Relaxed structures: Ge2SiC

One point defect at a time was put into Ge2SiC: Si-on-C antisite; C-on-Si antisite; Ge-on-Si antisite. The perfect cell has 32 atoms. Its lattice was held, and the atoms relaxed.

A neutral Si-on-C antisite in Ge2SiC (P-4m2), 32-atom cell, relaxed in r2SCAN (VASP):
{"group": "I-42m", "cell": {"a": 10.097, "c": 10.295}, "sites": [["C", "2b", 0, 0, 0.5], ["C", "4c", 0, 0.5, 0], ["C", "8i", 0.2408, 0.2408, 0.5011], ["Ge", "8i", 0.1198, 0.1198, 0.6077], ["Ge", "8i", 0.1442, 0.1442, 0.1165], ["Ge", "16j", 0.1223, 0.3752, 0.3962], ["Si", "2a", 0, 0, 0], ["Si", "16j", 0.0004, 0.2537, 0.7493]]}

A neutral Si-on-C antisite in Ge2SiC (P-4m2), 32-atom cell, relaxed in PBEsol (Quantum ESPRESSO):
{"group": "I-42m", "cell": {"a": 10.056, "c": 10.295}, "sites": [["C", "2b", 0, 0, 0.5], ["C", "4c", 0, 0.5, 0], ["C", "8i", 0.2401, 0.2401, 0.5008], ["Ge", "8i", 0.1194, 0.1194, 0.6072], ["Ge", "8i", 0.1453, 0.1453, 0.116], ["Ge", "16j", 0.122, 0.3748, 0.3974], ["Si", "2a", 0, 0, 0], ["Si", "16j", 0.001, 0.2541, 0.7497]]}

A neutral C-on-Si antisite in Ge2SiC (P-4m2), 32-atom cell, relaxed in r2SCAN (VASP):
{"group": "I-42m", "cell": {"a": 10.097, "c": 10.295}, "sites": [["C", "2b", 0, 0, 0.5], ["C", "16j", 0.0028, 0.2452, 0.257], ["Ge", "8i", 0.113, 0.113, 0.6246], ["Ge", "8i", 0.1259, 0.1259, 0.147], ["Ge", "16j", 0.1237, 0.3706, 0.8538], ["Si", "2a", 0, 0, 0], ["Si", "4c", 0, 0.5, 0], ["Si", "8i", 0.2495, 0.2495, 0.4996]]}

A neutral C-on-Si antisite in Ge2SiC (P-4m2), 32-atom cell, relaxed in PBEsol (Quantum ESPRESSO):
{"group": "I-42m", "cell": {"a": 10.056, "c": 10.295}, "sites": [["C", "2b", 0, 0, 0.5], ["C", "16j", 0.0026, 0.2451, 0.2577], ["Ge", "8i", 0.1128, 0.1128, 0.6244], ["Ge", "8i", 0.1256, 0.1256, 0.1484], ["Ge", "16j", 0.1233, 0.3702, 0.8525], ["Si", "2a", 0, 0, 0], ["Si", "4c", 0, 0.5, 0], ["Si", "8i", 0.25, 0.25, 0.4998]]}

A neutral Ge-on-Si antisite in Ge2SiC (P-4m2), 32-atom cell, relaxed in r2SCAN (VASP):
{"group": "I-42m", "cell": {"a": 10.097, "c": 10.295}, "sites": [["C", "16j", 0.0003, 0.2503, 0.7506], ["Ge", "2b", 0, 0, 0.5], ["Ge", "8i", 0.1248, 0.1248, 0.1439], ["Ge", "8i", 0.1266, 0.1266, 0.6459], ["Ge", "16j", 0.1245, 0.3749, 0.3561], ["Si", "2a", 0, 0, 0], ["Si", "4c", 0, 0.5, 0], ["Si", "8i", 0.2498, 0.2498, 0]]}

A neutral Ge-on-Si antisite in Ge2SiC (P-4m2), 32-atom cell, relaxed in PBEsol (Quantum ESPRESSO):
{"group": "I-42m", "cell": {"a": 10.056, "c": 10.295}, "sites": [["C", "16j", 0.0002, 0.2504, 0.7507], ["Ge", "2b", 0, 0, 0.5], ["Ge", "8i", 0.1249, 0.1249, 0.1448], ["Ge", "8i", 0.1267, 0.1267, 0.6471], ["Ge", "16j", 0.1245, 0.3749, 0.3552], ["Si", "2a", 0, 0, 0], ["Si", "4c", 0, 0.5, 0], ["Si", "8i", 0.2498, 0.2498, 0.9999]]}
